Relaxed structures: Ag2HgSnS2TeSe

In Ag2HgSnS2TeSe, every Sn atom was replaced by Ge, Zr or Pb. Each began in the structure of Ag2HgSnS2TeSe, and the atoms and the lattice relaxed within its symmetry.

Ag2HgGeS2TeSe (P1), relaxed in PBEsol:
8
Lattice="6.5245 -2.905 0.0261 6.5231 2.9023 -0.0467 -2.5037 -0.0653 5.2901" pbc="T T T"
Se 4.432 1.56 0.776
Ag 2.519 -0.015 1.683
S 6.992 -1.552 1.932
Ge 5.242 -2.796 2.595
S 3.432 -1.632 3.294
Ag 8.093 -0.308 3.754
Te 6.189 1.576 4.479
Hg 4.026 0.042 5.245

Ag2HgGeS2TeSe (P1), relaxed in HSE06:
8
Lattice="6.6904 -2.9323 0.0783 6.6884 2.9299 0.0188 -2.5194 -0.0533 5.3124" pbc="T T T"
Hg 6.695 0.058 0.071
Se 4.615 1.609 0.844
Ag 2.628 0.001 1.658
S 7.148 -1.601 2.039
Ge 5.385 -2.828 2.661
S 3.612 -1.635 3.334
Ag 8.319 -0.233 3.853
Te 6.298 1.586 4.55

Ag2HgZrS2TeSe (P1), relaxed in PBEsol:
8
Lattice="6.592 -2.9822 0.0014 6.5967 2.9932 -0.0481 -2.541 -0.0474 5.3788" pbc="T T T"
Hg 6.614 0.027 0.035
Se 4.511 1.545 0.647
Ag 2.578 0.046 1.617
S 7.127 -1.567 2.001
Zr 5.215 -2.892 2.606
S 3.39 -1.516 3.364
Ag 8.223 -0.193 3.759
Te 6.202 1.527 4.635

Ag2HgZrS2TeSe (P1), relaxed in HSE06:
8
Lattice="6.7893 -3.0141 0.0147 6.7944 3.0262 -0.025 -2.6017 -0.0387 5.4378" pbc="T T T"
Hg 6.808 0.036 0.025
Se 4.703 1.558 0.719
Ag 2.667 0.039 1.627
S 7.325 -1.581 2.024
Zr 5.409 -2.896 2.634
S 3.552 -1.574 3.413
Ag 8.421 -0.163 3.875
Te 6.342 1.56 4.695

Ag2HgPbS2TeSe (P1), relaxed in PBEsol:
8
Lattice="6.7171 -2.9956 -0.0516 6.7215 3.0049 -0.0948 -2.6289 -0.0408 5.4799" pbc="T T T"
Se 4.555 1.482 0.562
Ag 2.628 0.055 1.625
S 7.414 -1.453 1.917
Pb 5.394 -2.905 2.618
S 3.331 -1.516 3.386
Ag 8.271 -0.15 3.816
Te 6.29 1.475 4.786
Hg 4.04 -0.05 5.384

Ag2HgPbS2TeSe (P1), relaxed in HSE06:
8
Lattice="6.8711 -3.0088 0.0205 6.8813 3.032 -0.0295 -2.6342 -0.0498 5.4884" pbc="T T T"
Se 4.728 1.545 0.66
Ag 2.715 0.071 1.646
S 7.506 -1.503 2.012
Pb 5.54 -2.941 2.711
S 3.531 -1.547 3.432
Ag 8.508 -0.128 3.91
Te 6.429 1.503 4.834
Hg 4.194 -0.065 5.48

Ag2HgGeS2TeSe (P1), held on the lattice of Ag2HgSnS2TeSe, relaxed in r2SCAN:
8
Lattice="6.8123 -2.9724 0.0548 6.8191 2.989 -0.0078 -2.5884 -0.0599 5.4106" pbc="T T T"
Hg 6.832 0.075 0.08
Se 4.698 1.649 0.833
Ag 2.678 0.013 1.661
S 7.268 -1.645 2.074
Ge 5.461 -2.871 2.683
S 3.667 -1.667 3.351
Ag 8.47 -0.2 3.87
Te 6.39 1.607 4.604

Ag2HgGeS2TeSe (P1), held on the lattice of Ag2HgSnS2TeSe, relaxed in PBEsol:
8
Lattice="6.6891 -2.9576 0.0094 6.6918 2.9643 -0.0478 -2.5746 -0.053 5.3904" pbc="T T T"
Hg 6.686 0.024 0.012
Se 4.59 1.621 0.77
Ag 2.626 0.019 1.62
S 7.182 -1.612 2.027
Ge 5.359 -2.853 2.63
S 3.537 -1.639 3.295
Ag 8.276 -0.181 3.818
Te 6.255 1.587 4.569

Ag2HgGeS2TeSe (P1), held on the lattice of Ag2HgSnS2TeSe, relaxed in HSE06:
8
Lattice="6.8438 -2.98 0.0622 6.8508 2.9973 0.0065 -2.5919 -0.0538 5.4146" pbc="T T T"
Hg 6.858 0.029 0.113
Se 4.758 1.659 0.847
Ag 2.721 0.015 1.609
S 7.296 -1.651 2.1
Ge 5.488 -2.879 2.691
S 3.71 -1.662 3.353
Ag 8.496 -0.141 3.923
Te 6.375 1.607 4.616
